Computed properties of SrCaGe2Se4 (P2/m)

This crystal was derived from SrCaSn2Se4 (P2/m) by replacing Sn by Ge.

The geometry is from r2SCAN (our DFT code, 500 eV cutoff) under symmetry constraints. Single-point runs followed with G0W0@HSE06 (VASP). Values from PBEsol (our DFT code) follow a separate relaxation.

Computing times, on virtual CPUs of a shared AMD EPYC server
Method | k-points | One run
r2SCAN (our DFT code) | 4×7×4 | 61 s on 1 CPU
PBEsol (our DFT code) | 4×7×4 | 38 s on 1 CPU
r2SCAN-L (VASP) | 4×7×4 | not given
TPSS (VASP) | 4×7×4 | not given
HSE06 (our DFT code) | 2×4×2 | 42 s on 1 CPU
DD-RSH-CAM (our DFT code) | 2×4×2 | 59 s on 1 CPU
G0W0@HSE06 (VASP) | 2×3×2 | not given
evGW@r2SCAN (VASP) | 2×3×2 | not given
One run is the wall time to compute the 8-atom cell from scratch, at fixed geometry with those k-points, plus any analysis of its bands, orbitals and charges, which differs between methods. One run of DD-RSH-CAM (our DFT code) leaves out the run for its permittivity.

The G0W0@HSE06 gap is rough, as its basis and k-mesh aren't fully converged.

data_SrCaGe2Se4
_symmetry_space_group_name_H-M 'P2/m'
_symmetry_Int_Tables_number 10
_cell_length_a 7.223
_cell_length_b 4.167
_cell_length_c 7.242
_cell_angle_alpha 90
_cell_angle_beta 109.36
_cell_angle_gamma 90
loop_
_atom_site_label
_atom_site_fract_x
_atom_site_fract_y
_atom_site_fract_z
Ca1 0.5 0.5 0
Se1 0.2522 0 0.7354
Se2 0.2636 0.5 0.2685
Sr1 0 0 0
Ge1 0 0.5 0.5
Ge2 0.5 0 0.5

Property | r2SCAN | G0W0@HSE06 | PBEsol
Band gap (eV) | 1.63 | 2.20 | 1.28
Formation energy (eV/atom) | −1.158 | n/a | −1.072
Volume per atom (Å³) | 25.71 | n/a | 24.81
Bulk modulus (GPa) | n/a | n/a | 56
Harmonic-mean electron mass (m_e) | 0.241 | n/a | 0.209
Harmonic-mean hole mass (m_e) | 0.46 | n/a | 0.45

In r2SCAN the gap is direct; the valence edge is mainly Se p and Ge s; the conduction edge is mainly Ge p. evGW@r2SCAN tends to overestimate gaps. The self-consistent evGW@r2SCAN in the program VASP gives a band gap of 2.16 eV.

At 0 K, r2SCAN finds it unstable, with imaginary vibration at the zone centre (down to 55i cm⁻¹), though PBEsol finds no imaginary vibration at the zone centre.